Computed properties of TiV2Ru (Immm)

The starting structure is a calculated one from the Alexandria database (agm005712300).

We optimised the atoms and lattice with plane-wave r2SCAN, keeping the symmetry. For comparison we relaxed it with the hybrid HSE06.

Computing times, on virtual CPUs of a shared AMD EPYC server
Method | k-points | One run
r2SCAN | 13×13×13 | 72 s on 1 CPU
r2SCAN+rVV10 | 13×13×13 | 37 s on 1 CPU
HSE06 | 11×11×11 | 37 s on 8 CPUs
HSE12s | 11×11×11 | 38 s on 8 CPUs
One run is the wall time to compute the 4-atom cell from scratch, at fixed geometry with those k-points, plus any analysis of its bands, orbitals and charges, which differs between methods.

The plasma energy is the unscreened one, from the bands' slopes on the Fermi surface, which was sampled on a fine grid of its own, and not on the k-mesh. It is not the plasmon's energy, which is shifted by transitions between bands. Among metals that have been measured, Drude fits to optical data mostly come within 10% of such values for simple and noble metals. They are up to about 40% lower for transition metals and their compounds, and lower still for strongly correlated ones. The mean over directions is a root mean square. The resistivity is only the part that phonons cause in a perfect, ordered crystal, by the Boltzmann equation with harmonic phonons and no thermal expansion. In tests, half of 74 compounds measured 1.1 to 2 times r2SCAN's value, or 1.2 to 2.1 times PBEsol's, in part from their defects. A quarter measured more, carbides often several times as much, and a few about a third less than was computed. The mean over directions is the inverse of the mean conductivity, and is near a polycrystal's value. HSE06 tends to make a metal's bands too wide and its moments too large, so a GGA is often nearer to measurement.

data_TiV2Ru
_symmetry_space_group_name_H-M 'Immm'
_symmetry_Int_Tables_number 71
_cell_length_a 3.01
_cell_length_b 4.147
_cell_length_c 8.911
_cell_angle_alpha 90
_cell_angle_beta 90
_cell_angle_gamma 90
loop_
_atom_site_label
_atom_site_fract_x
_atom_site_fract_y
_atom_site_fract_z
Ti1 0 0 0
V1 0 0.5 0.2419
Ru1 0 0 0.5

Property | Method and value
Formation energy (eV/atom) | r2SCAN gives −0.409, HSE06 gives −0.498
Volume per atom (Å³) | r2SCAN gives 13.91, HSE06 gives 13.72
Resistivity from phonons at 300 K (mean over directions), in μΩ cm | r2SCAN gives 9.72
Drude plasma energy (mean over directions), in eV | r2SCAN gives 5.28

It has no band gap in r2SCAN. It has none in HSE06 or HSE12s either.

At 0 K, r2SCAN finds no imaginary vibration in a supercell of 500 atoms.